CoCuHg2 (P4/mmm)

The starting structure is that of NiZn (P4/mmm), with Ni replaced by equal parts of Co and Cu and Zn replaced by Hg in one ordered arrangement.

The geometry is from PBE (Quantum ESPRESSO, 45 Ry cutoff) under symmetry constraints. Single-point runs followed with LAK (VASP) and BLYP (VASP).

Computing times, on virtual CPUs of a shared server
Method | k-points | One run
PBE (Quantum ESPRESSO) | 12×12×5 | 1.8 min on 4 CPUs
BLYP (VASP) | 12×12×5 | not given
LAK (VASP) | 12×12×5 | not given
One run is the wall time to compute the 4-atom cell from scratch, at fixed geometry with those k-points, plus any analysis of its bands, orbitals and charges, which differs between methods.

A machine-learned potential finds that this structure, once disturbed, distorts and gains at least 31 meV per atom. The density of states is a broadened average over interpolated bands, and can be 20% or more from the value at the Fermi level itself. The Fermi velocity is from interpolated bands, which at times puts it 10 to 20% too low. Bulk CoCuHg2 was computed with parallel spins. At its relaxed geometry under PBE, the lower of two antiparallel starts ends within 15 meV per magnetic atom, so the true order is left open.

The crystal is tetragonal (P4/mmm). Its primitive cell in POSCAR format:
CoCuHg2
1.0
3.063 0 0
0 3.063 0
0 0 6.93
Co Cu Hg
1 1 2
Direct
0 0 0
0 0 0.5
0.5 0.5 0.2461
0.5 0.5 0.7539

Property | Method and value
Formation energy (eV/atom) | PBE gives 0.380
Spin moment per atom (μB) | PBE gives 0.34, LAK gives 0.44, BLYP gives 0.28
Volume per atom (Å³) | PBE gives 16.25
Density of states at E_F (states/eV per atom) | PBE gives 1.07, LAK gives 0.65, BLYP gives 1.00
Mean Fermi velocity (10⁵ m/s) | PBE gives 2.8, LAK gives 3.8, BLYP gives 2.9

It has no band gap in PBE, and the states at the Fermi level are mainly Co d. All-electron PBE in the program Elk has no result, as it failed a test of convergence. The machine-learned potential MACE-MPA-0 has no result, as it relaxes the parent to another structure.

In PBE it is unstable against its elements.